Crystal record: TiFe4Pd (F-43m)

This crystal was built from NbFe4Pd (F-43m) by replacing Nb by Zr, then replacing Zr by Ti.

Method
The geometry is from r2SCAN (our DFT code, 500 eV cutoff) under symmetry constraints. Values from the machine-learned potential MACE-MPA-0 follow a separate relaxation.

Computing times, on virtual CPUs of a shared AMD EPYC server
Method | k-points | One run
r2SCAN (our DFT code) | 9×9×9 | 81 s on 1 CPU
r2SCAN+SOC (VASP) | 9×9×9 | not given
r2SCAN (our DFT code, second run) | 9×9×9 | 47 s on 1 CPU
MS1 (VASP) | 9×9×9 | not given
MACE-MPA-0 | n/a | under 1 s on 1 CPU
PBEsol+DMFT (w2dynamics) | 16×16×16 | not given
One run is the wall time to compute the 6-atom cell from scratch, at fixed geometry with those k-points, plus any analysis of its bands, orbitals and charges, which differs between methods. DMFT's k-points and times are for primitive cells, which can have fewer atoms, and one run covers its bands and all the iterations of its loop.

r2SCAN tends to overstate a metal's moments. Bulk TiFe4Pd was computed with parallel spins. At its relaxed geometry under PBEsol, one antiparallel start ends about 125 meV per magnetic atom higher, and no other order was tried. That test may not hold for r2SCAN, which finds much larger moments.

Structure
The crystal is cubic (F-43m). Its primitive cell in extended XYZ format, in Å:
6
Lattice="0 3.4053 3.4053 3.4053 0 3.4053 3.4053 3.4053 0" pbc="T T T"
Fe 4.26 2.551 4.26
Fe 4.26 4.26 2.551
Fe 2.551 2.551 2.551
Fe 2.551 4.26 4.26
Ti 0 0 0
Pd 5.108 5.108 5.108

Stability
At 0 K, r2SCAN finds no imaginary vibration at the zone centre.

Properties
Property | Method and value
Formation energy (eV/atom) | MACE-MPA-0 gives −0.175
Volume per atom (Å³) | MACE-MPA-0 gives 13.11
Bulk modulus (GPa) | MACE-MPA-0 gives 161

The hybrid HSE06 in our DFT code has no result, as its electronic state failed the program's own checks. Dynamical mean-field theory (PBEsol+DMFT in w2dynamics; U = 6.6 eV and J = 0.82 eV on Fe d; U = 5.1 eV and J = 0.7 eV on Pd d; U = 3.7 eV and J = 0.57 eV on Ti d) describes the paramagnet at 600 K. Such results depend on U and J. The paramagnet is a metal whose quasiparticles are damped, so its mass enhancement is rough. It has a mass enhancement of 3.5 and unscreened d moments of up to 1.5 μB.